Relaxed structures: Ga4TeSe3

Shear strain was applied to Ga4TeSe3 between [1-100] and [0001]. The strain is the decrease of the right angle between them, in hundredths of a radian. Indices refer to the conventional cell of the ordered crystal (P3m1). Only the atoms relaxed in the strained cells.

Ga4TeSe3 (P3m1), +0.75% shear strain between [1-100] and [0001], relaxed in PBE+D3(BJ) (GPAW):
{"group": "Cm", "cell": {"a": 6.684, "b": 3.859, "c": 32.155, "beta": 90.43}, "sites": [["Ga", "2a", 0.001, 0, 0.7839], ["Ga", "2a", 0.1655, 0.5, 0.4643], ["Ga", "2a", 0.166, 0.5, 0.9637], ["Ga", "2a", 0.1673, 0.5, 0.5406], ["Ga", "2a", 0.1676, 0.5, 0.0397], ["Ga", "2a", 0.3325, 0, 0.2193], ["Ga", "2a", 0.3344, 0, 0.2954], ["Ga", "2a", 0.4991, 0.5, 0.7076], ["Se", "2a", 0.0022, 0, 0.0755], ["Se", "2a", 0.1646, 0.5, 0.6721], ["Se", "2a", 0.1688, 0.5, 0.8197], ["Se", "2a", 0.169, 0.5, 0.3311], ["Se", "2a", 0.331, 0, 0.4287], ["Se", "2a", 0.3352, 0, 0.5763], ["Te", "2a", 0.1644, 0.5, 0.1764], ["Te", "2a", 0.4979, 0.5, 0.9207]]}

Ga4TeSe3 (P3m1), +1.5% shear strain between [1-100] and [0001], relaxed in PBE+D3(BJ) (GPAW):
{"group": "Cm", "cell": {"a": 6.684, "b": 3.859, "c": 32.155, "beta": 90.86}, "sites": [["Ga", "2a", 0.0019, 0, 0.7839], ["Ga", "2a", 0.1642, 0.5, 0.4642], ["Ga", "2a", 0.1656, 0.5, 0.9637], ["Ga", "2a", 0.1677, 0.5, 0.5406], ["Ga", "2a", 0.1688, 0.5, 0.0397], ["Ga", "2a", 0.3317, 0, 0.2193], ["Ga", "2a", 0.3356, 0, 0.2954], ["Ga", "2a", 0.4983, 0.5, 0.7076], ["Se", "2a", 0.0046, 0, 0.0755], ["Se", "2a", 0.1626, 0.5, 0.6721], ["Se", "2a", 0.171, 0.5, 0.8197], ["Se", "2a", 0.1714, 0.5, 0.3311], ["Se", "2a", 0.3284, 0, 0.4287], ["Se", "2a", 0.3368, 0, 0.5763], ["Te", "2a", 0.1621, 0.5, 0.1764], ["Te", "2a", 0.4959, 0.5, 0.9207]]}

Ga4TeSe3 (P3m1), +2.25% shear strain between [1-100] and [0001], relaxed in PBE+D3(BJ) (GPAW):
{"group": "Cm", "cell": {"a": 6.684, "b": 3.859, "c": 32.157, "beta": 91.29}, "sites": [["Ga", "2a", 0.0029, 0, 0.7839], ["Ga", "2a", 0.162, 0.5, 0.4642], ["Ga", "2a", 0.1658, 0.5, 0.9637], ["Ga", "2a", 0.1672, 0.5, 0.5406], ["Ga", "2a", 0.1707, 0.5, 0.0397], ["Ga", "2a", 0.331, 0, 0.2194], ["Ga", "2a", 0.3369, 0, 0.2954], ["Ga", "2a", 0.4975, 0.5, 0.7076], ["Se", "2a", 0.0078, 0, 0.0755], ["Se", "2a", 0.1607, 0.5, 0.6721], ["Se", "2a", 0.1731, 0.5, 0.8197], ["Se", "2a", 0.1739, 0.5, 0.3311], ["Se", "2a", 0.3249, 0, 0.4287], ["Se", "2a", 0.3375, 0, 0.5763], ["Te", "2a", 0.16, 0.5, 0.1765], ["Te", "2a", 0.4947, 0.5, 0.9207]]}
